Relaxed structures: MgCdSSe

In MgCdSSe, one S atom in 8 was replaced by P, Cl or Bi. All runs used one cell of 32 atoms, in which the atoms and the lattice relaxed.

P substituting for S in MgCdSSe (Pmc21), 1 in 8, spin-polarized, relaxed in r2SCAN:
32
Lattice="0 7.1346 6.8196 0 -7.1629 6.8497 8.4548 -0.0142 6.8347" pbc="T T T"
Cd 0.015 -2.286 3.35
Mg 2.114 1.177 3.328
P 2.114 1.189 5.848
Se 0.029 -2.244 6.026
Se 4.198 -2.244 6.026
Cd 0.014 -4.801 6.743
Cd 4.251 2.16 6.806
Mg 6.362 -1.149 6.904
Mg 2.114 -1.132 7.044
S 2.114 6.012 9.298
Se 4.264 -4.837 9.394
S 6.339 -1.146 9.362
Se 8.418 2.312 9.379
S 2.114 -1.163 9.463
Se 4.236 2.296 9.477
Cd 4.257 -2.342 10.249
Cd 4.212 4.848 10.169
Mg 2.114 1.126 10.328
Mg 6.348 1.107 10.311
S 6.4 -6.067 12.779
S 2.114 1.099 12.78
S 6.282 1.082 12.764
Se 4.234 -2.415 12.903
Se 8.448 4.733 12.888
Cd 8.431 2.146 13.641
Cd 4.213 2.333 13.562
Mg 2.114 -1.184 13.693
Mg 6.32 -1.164 13.738
S 6.343 -1.16 16.196
Se 8.447 2.282 16.312
Cd 8.425 -2.356 17.084
Mg 6.334 1.093 17.146

P substituting for S in MgCdSSe (Pmc21), 1 in 8, spin-polarized, relaxed in PBEsol:
32
Lattice="0 7.092 6.8 0 -7.105 6.8142 8.4038 -0.0065 6.8071" pbc="T T T"
Cd 0.015 -2.27 3.331
Mg 2.101 1.158 3.328
P 2.101 1.18 5.835
Se 0.029 -2.23 5.981
Se 4.173 -2.23 5.981
Cd 0.013 -4.76 6.711
Cd 0 2.154 6.779
Cd 4.202 2.154 6.779
Mg 6.318 -1.132 6.883
Mg 2.101 -1.112 7.014
Se 4.234 -4.785 9.339
S 6.3 -1.138 9.336
Se 8.372 2.314 9.332
S 2.101 5.959 9.266
S 2.101 -1.156 9.436
Se 4.216 2.298 9.427
Cd 4.187 4.822 10.131
Cd 4.229 -2.316 10.204
Mg 2.101 1.137 10.286
Mg 6.315 1.113 10.282
S 6.353 -5.989 12.738
S 2.101 1.124 12.736
S 6.253 1.11 12.731
Se 4.213 -2.389 12.834
Se 8.393 4.709 12.827
Cd 4.189 2.332 13.511
Mg 2.101 -1.162 13.631
Mg 6.288 -1.139 13.69
S 6.306 -1.145 16.143
Se 8.389 2.291 16.234
Cd 8.376 -2.323 17.011
Mg 6.291 1.107 17.089

Cl substituting for S in MgCdSSe (Pmc21), 1 in 8, relaxed in r2SCAN:
32
Lattice="0 7.2649 6.8307 0 -7.2499 6.8146 8.4767 0.0075 6.8226" pbc="T T T"
Mg 2.119 1.135 3.334
Cl 2.119 1.05 5.852
Se 4.256 -2.346 6.039
Se 0.013 4.945 6.007
Cd 0.02 -4.923 6.757
Mg 2.119 -1.241 6.884
Mg 6.369 -1.124 6.88
Cd 4.476 2.476 6.856
S 2.119 -1.115 9.313
S 6.371 -1.128 9.332
Se 4.244 -4.888 9.446
S 2.119 6.111 9.362
Se 0.008 2.355 9.477
Se 4.231 2.355 9.477
Se 8.471 2.37 9.454
Cd 4.243 -2.312 10.143
Cd 8.468 -2.332 10.19
Cd 4.247 4.925 10.198
Mg 2.119 1.126 10.305
Mg 6.361 1.133 10.28
S 6.384 -6.125 12.729
S 6.331 1.132 12.737
Se 4.226 -2.305 12.821
S 2.119 1.134 12.759
Se 8.459 -2.339 12.861
Cd 4.218 2.342 13.588
Mg 2.119 -1.121 13.719
Mg 6.346 -1.117 13.703
Cd 8.239 2.484 13.679
S 6.344 -1.121 16.154
Cd 8.472 -2.305 16.966
Mg 6.354 1.14 17.103

Cl substituting for S in MgCdSSe (Pmc21), 1 in 8, relaxed in PBEsol:
32
Lattice="0 7.2112 6.8002 0 -7.1993 6.7875 8.4324 0.0059 6.7938" pbc="T T T"
Mg 2.108 1.133 3.334
Cl 2.108 1.082 5.854
Se 4.235 -2.341 6
Se 0.018 4.895 5.964
Cd 0.024 -4.887 6.732
Cd 4.464 2.458 6.824
Mg 2.108 -1.226 6.853
Mg 6.339 -1.125 6.854
S 2.108 -1.127 9.283
S 6.337 -1.139 9.302
S 2.108 6.051 9.342
Se 4.224 -4.845 9.393
Se 0.011 2.345 9.419
Se 4.205 2.345 9.419
Se 8.424 2.36 9.399
Cd 4.22 -2.298 10.097
Cd 8.423 -2.319 10.148
Mg 6.325 1.124 10.235
Cd 4.226 4.886 10.154
Mg 2.108 1.112 10.265
S 6.36 -6.074 12.682
S 2.108 1.135 12.716
S 6.289 1.132 12.689
Se 4.198 -2.304 12.751
Se 8.414 -2.335 12.794
Cd 4.192 2.324 13.533
Mg 6.309 -1.119 13.648
Cd 8.184 2.464 13.618
Mg 2.108 -1.119 13.676
S 6.311 -1.133 16.096
Cd 8.428 -2.293 16.891
Mg 6.324 1.129 17.028

Bi substituting for S in MgCdSSe (Pmc21), 1 in 8, spin-polarized, relaxed in r2SCAN:
32
Lattice="0 7.2093 6.9067 0 -7.196 6.893 8.504 0.0066 6.8999" pbc="T T T"
Mg 2.126 1.162 2.983
Cd 0.015 -2.258 3.394
Bi 2.126 1.221 5.795
Se 0.018 -2.254 6.082
Se 4.234 -2.254 6.082
Cd 0 -4.833 6.711
Mg 6.377 -1.105 6.993
Cd 4.405 2.294 7.038
Mg 2.126 -1.356 7.222
S 2.126 6.008 9.304
Se 4.321 -4.816 9.383
Se 8.435 2.387 9.39
S 6.377 -1.108 9.463
S 2.126 -1.175 9.627
Se 4.289 2.368 9.691
Cd 4.237 4.951 10.301
Cd 4.311 -2.353 10.371
Mg 6.424 1.146 10.441
Mg 2.126 1.159 10.43
S 6.434 -6.072 12.887
S 2.126 1.13 12.904
S 6.322 1.13 12.894
Se 4.315 -2.355 13.022
Se 8.441 4.848 13.028
Cd 4.252 2.377 13.618
Mg 2.126 -1.198 13.74
Mg 6.379 -1.098 13.893
Cd 8.351 2.301 13.938
S 6.379 -1.101 16.363
Se 8.467 2.375 16.591
Cd 8.445 -2.347 17.27
Mg 6.332 1.153 17.341

Bi substituting for S in MgCdSSe (Pmc21), 1 in 8, spin-polarized, relaxed in PBEsol:
32
Lattice="0 7.1559 6.8718 0 -7.1434 6.8589 8.4554 0.0062 6.8654" pbc="T T T"
Mg 2.114 1.161 2.92
Cd 0.016 -2.24 3.371
Bi 2.114 1.182 5.734
Se 0.027 -2.23 6.032
Se 4.201 -2.23 6.032
Mg 6.338 -1.102 6.966
Cd 4.364 2.255 6.999
Mg 2.114 -1.33 7.214
Se 4.304 -4.76 9.322
Se 8.38 2.389 9.328
S 2.114 5.945 9.256
S 6.338 -1.113 9.43
S 2.114 -1.176 9.619
Se 4.267 2.357 9.629
Cd 4.212 4.916 10.242
Cd 4.288 -2.334 10.33
Mg 6.394 1.138 10.398
Mg 2.114 1.162 10.391
S 6.399 -6.016 12.838
S 6.284 1.134 12.844
S 2.114 1.14 12.864
Se 4.293 -2.364 12.955
Se 8.39 4.786 12.961
Cd 8.453 -4.775 13.539
Cd 4.23 2.375 13.545
Mg 2.114 -1.199 13.66
Mg 6.345 -1.096 13.831
Cd 8.319 2.261 13.864
S 6.345 -1.107 16.295
Se 8.416 2.364 16.494
Cd 8.396 -2.327 17.195
Mg 6.289 1.145 17.263
